Magnetic moments of Tm2Fe3RuGe4 (P-4m2)

The starting structure is that of Ce2Co3RuGe4 (P-4m2), with Ce replaced by Tm, and Co replaced by Fe.

VASP relaxed the atoms and the lattice in PBE, with PBE PAW potentials (Fe_pv, Ge_d, Ru_pv, Tm_3), a 520 eV cutoff, Gaussian smearing of 0.1 eV and 5×5×3 k-points along the computed cell's own vectors. The spins are collinear and spin–orbit coupling is left out, so no moment has an orbital part. An atom's moment is the part within a sphere round it, so the atoms' moments needn't add up to the cell's. In a test, such moments on V to Ni lay typically 0.2 to 0.4 μB from measured ordered moments. In a test, a search of spin orders like the one below ended with antiparallel spins for three in four known antiferromagnets, and with parallel ones for seven in eight ferromagnets.

Computing times, on virtual CPUs of a shared server
Method | k-points | Work | Runs | Total CPU time
PBE (VASP) | 5×5×3 | 1 cell of 20 atoms, relaxed | 10 | 8.1 h
A total includes any relaxation, mostly from another method's geometry, and further runs for band edges, spin states, other properties or references, whose cells and meshes can differ.

The 4f electrons of Tm are frozen in the core, as in Tm³⁺, so no computed moment includes theirs. By Hund's rules the free ion has 7 μB, from spin and orbit together, and a crystal's field can lower that. The PBE formation energy is against the pure elements, each relaxed by the same method, and has no fitted corrections. In a test on known compounds, such values lay typically 0.05 eV per atom from measured enthalpies, and over 0.18 in one case of ten. It doesn't show whether the crystal is stable against other compounds.

The crystal is tetragonal (P-4m2). Its 20-atom cell in fractional coordinates:
a, b, c = 5.669, 5.669, 10.175 Å; α, β, γ = 90°, 90°, 90°
Fe 0 0 0.5
Fe 0 0 0
Fe 0.5 0 0.5
Fe 0.5 0.5 0.5
Fe 0.5 0.5 0
Fe 0 0.5 0.5
Ge 0.75 0.25 0.1331
Ge 0.75 0.75 0.6172
Ge 0.75 0.75 0.8669
Ge 0.75 0.25 0.3828
Ge 0.25 0.75 0.1331
Ge 0.25 0.25 0.6172
Ge 0.25 0.25 0.8669
Ge 0.25 0.75 0.3828
Ru 0.5 0 0
Ru 0 0.5 0
Tm 0.75 0.75 0.2599
Tm 0.75 0.25 0.7401
Tm 0.25 0.25 0.2599
Tm 0.25 0.75 0.7401

Spin moments in μB, without the 4f electrons of Tm, in the same order of atoms:
PBE: 0.95 −1.79 0.00 −0.95 1.79 0.00 0.00 0.00 0.00 0.00 0.00 0.00 0.00 0.00 0.00 0.00 0.00 0.00 0.00 0.00

Property | Method and value
Net spin moment of the 20-atom cell, without the 4f electrons of Tm | PBE gives 0.00 μB
Formation energy | PBE gives −0.470 eV/atom
Volume | PBE gives 16.35 Å³ per atom

In PBE the state given has antiparallel spins that cancel, and no gap or one of under 0.1 eV. Its spins started with sizes of 3 μB on some of the Fe. The cell was doubled to hold this order. The crystal was first relaxed from a start with parallel spins, and two other patterns of signs were then tried at that geometry. The lower lay 8 meV per atom of Fe below the first state, so it was relaxed in its turn and is the one given. The first had parallel spins, with a net moment of 4.43 μB for this cell. So small a difference leaves the true order open. The relaxation kept the symmetry of the atoms and their starting spins. Any distortions of under 0.02 Å were then averaged out.